Relaxed structures: TiIr

In TiIr, a fraction x of the Ti atoms was replaced by Hf. Every composition used one cell of 8 atoms with 4 of these sites, and the atoms and the lattice relaxed.

TiIr (Cmmm), relaxed in rMS-RPBEl (VASP):
{"group": "Cmmm", "cell": {"a": 5.927, "b": 6.858, "c": 2.919}, "sites": [["Ir", "4j", 0, 0.2736, 0.5], ["Ti", "4g", 0.2323, 0, 0]]}

TiIr (Cmmm), relaxed in r2SCAN+SOC (our DFT code):
{"group": "Cmmm", "cell": {"a": 5.936, "b": 6.847, "c": 2.92}, "sites": [["Ir", "4j", 0, 0.2759, 0.5], ["Ti", "4g", 0.2305, 0, 0]]}

TiIr (Cmmm), relaxed in vdW-DF (SIESTA):
{"group": "Cmmm", "cell": {"a": 6.059, "b": 6.909, "c": 2.971}, "sites": [["Ir", "4j", 0, 0.2743, 0.5], ["Ti", "4g", 0.2316, 0, 0]]}

HfTi3Ir4 (Imm2), relaxed in PBEsol (our DFT code):
{"group": "Imm2", "cell": {"a": 5.885, "b": 6.895, "c": 5.998}, "sites": [["Hf", "2a", 0, 0, 0.2282], ["Ir", "8e", 0.2488, 0.2745, 0.0015], ["Ti", "2a", 0, 0, 0.7604], ["Ti", "2b", 0, 0.5, 0.272], ["Ti", "2b", 0, 0.5, 0.7336]]}

HfTiIr2 (Imma), relaxed in PBEsol (our DFT code):
{"group": "Imma", "cell": {"a": 5.936, "b": 6.958, "c": 6.137}, "sites": [["Hf", "4e", 0, 0.25, 0.9721], ["Ir", "8g", 0.25, 0.0281, 0.25], ["Ti", "4e", 0, 0.25, 0.5065]]}

HfTiIr2 (Imma), relaxed in optB88-vdW (VASP):
{"group": "Imma", "cell": {"a": 5.995, "b": 6.994, "c": 6.24}, "sites": [["Hf", "4e", 0, 0.25, 0.9715], ["Ir", "8g", 0.25, 0.0291, 0.25], ["Ti", "4e", 0, 0.25, 0.506]]}

HfTiIr2 (Imma), relaxed in rMS-RPBEl (VASP):
{"group": "Imma", "cell": {"a": 5.957, "b": 6.976, "c": 6.163}, "sites": [["Hf", "4e", 0, 0.25, 0.974], ["Ir", "8g", 0.25, 0.0282, 0.25], ["Ti", "4e", 0, 0.25, 0.5077]]}

HfTiIr2 (Imma), relaxed in r2SCAN+SOC (our DFT code):
{"group": "Imma", "cell": {"a": 5.972, "b": 7.013, "c": 6.16}, "sites": [["Hf", "4e", 0, 0.25, 0.9699], ["Ir", "8g", 0.25, 0.0306, 0.25], ["Ti", "4e", 0, 0.25, 0.5052]]}

HfTiIr2 (Imma), relaxed in HSE06 (our DFT code):
{"group": "Imma", "cell": {"a": 5.965, "b": 7.043, "c": 6.118}, "sites": [["Hf", "4e", 0, 0.25, 0.9683], ["Ir", "8g", 0.25, 0.032, 0.25], ["Ti", "4e", 0, 0.25, 0.5047]]}

HfTiIr2 (Imma), relaxed in vdW-DF (SIESTA):
{"group": "Imma", "cell": {"a": 6.064, "b": 7.05, "c": 6.329}, "sites": [["Hf", "4e", 0, 0.25, 0.9712], ["Ir", "8g", 0.25, 0.0302, 0.25], ["Ti", "4e", 0, 0.25, 0.5044]]}

Hf3TiIr4 (Imm2), relaxed in PBEsol (our DFT code):
{"group": "Imm2", "cell": {"a": 6.009, "b": 6.964, "c": 6.29}, "sites": [["Hf", "2a", 0, 0, 0.2384], ["Hf", "2a", 0, 0, 0.7688], ["Hf", "2b", 0, 0.5, 0.7244], ["Ir", "8e", 0.2474, 0.2782, 0.0023], ["Ti", "2b", 0, 0.5, 0.2593]]}

HfIr (Cmmm), relaxed in r2SCAN (our DFT code):
{"group": "Cmmm", "cell": {"a": 6.423, "b": 7.06, "c": 3.058}, "sites": [["Hf", "4g", 0.2346, 0, 0], ["Ir", "4j", 0, 0.2799, 0.5]]}

HfIr (Cmmm), relaxed in PBEsol (our DFT code):
{"group": "Cmmm", "cell": {"a": 6.428, "b": 6.983, "c": 3.034}, "sites": [["Hf", "4g", 0.2347, 0, 0], ["Ir", "4j", 0, 0.2779, 0.5]]}

HfIr (Cmmm), relaxed in rMS-RPBEl (VASP):
{"group": "Cmmm", "cell": {"a": 6.435, "b": 6.997, "c": 3.04}, "sites": [["Hf", "4g", 0.2351, 0, 0], ["Ir", "4j", 0, 0.2786, 0.5]]}

HfIr (Cmmm), relaxed in r2SCAN+SOC (our DFT code):
{"group": "Cmmm", "cell": {"a": 6.409, "b": 7.066, "c": 3.058}, "sites": [["Hf", "4g", 0.2344, 0, 0], ["Ir", "4j", 0, 0.28, 0.5]]}

HfIr (Cmmm), relaxed in HSE06 (our DFT code):
{"group": "Cmmm", "cell": {"a": 6.357, "b": 7.129, "c": 3.059}, "sites": [["Hf", "4g", 0.2339, 0, 0], ["Ir", "4j", 0, 0.2818, 0.5]]}
